Crystal record: TlLi2CuS2 (P-6m2)

TlLi2CuS2 was derived from KLi2CuS2 (P-6m2; itself made from LiCuS by substitution) by replacing K by Na, then replacing Na by Ag, then replacing Ag by Tl.

How was it computed?
PBEsol: plane-wave DFT (VASP), gave the structure
PET-OMAD-S: machine-learned potential, relaxed for itself

Computing times, on virtual CPUs of a shared server
Method | k-points | One run
PBEsol (VASP) | 11×11×6 | 2.5 min on 1 CPU
r2SCAN (VASP) | 11×11×6 | 12 min on 1 CPU
PET-OMAD-S | n/a | under 1 s on 1 CPU
One run is the wall time to compute the 6-atom cell from scratch, at fixed geometry with those k-points, plus any analysis of its bands, orbitals and charges, which differs between methods.

The cell's proportions changed by 22% as it relaxed. A machine-learned potential finds that this structure, once disturbed, distorts and gains at least 404 meV per atom. The density of states is a broadened average over interpolated bands, and can be 20% or more from the value at the Fermi level itself. The formation energy's elemental references include the S8 molecule.

Where are the atoms?
{"space_group": "P-6m2 (No. 187)", "abc_angstrom": [4.54, 4.54, 6.017], "angles": [90, 90, 120], "sites": [["Li", "2g", 0, 0, 0.2375], ["S", "1e", 0.6667, 0.3333, 0], ["S", "1d", 0.3333, 0.6667, 0.5], ["Tl", "1f", 0.6667, 0.3333, 0.5], ["Cu", "1c", 0.3333, 0.6667, 0]]}

What does the calculation predict?
Property | PBEsol | PET-OMAD-S
Formation energy (eV/atom) | −0.302 | −0.300
Volume per atom (Å³) | 17.90 | 17.95
Density of states at E_F (states/eV per atom) | 0.15 | n/a

It has no band gap in PBEsol. Local-orbital PBE in the program CP2K disagrees on the volume per atom, giving 19.25 Å³.

What is known of its stability?
At 0 K, PET-OMAD-S finds it unstable, with imaginary vibration at the zone centre (down to 148i cm⁻¹).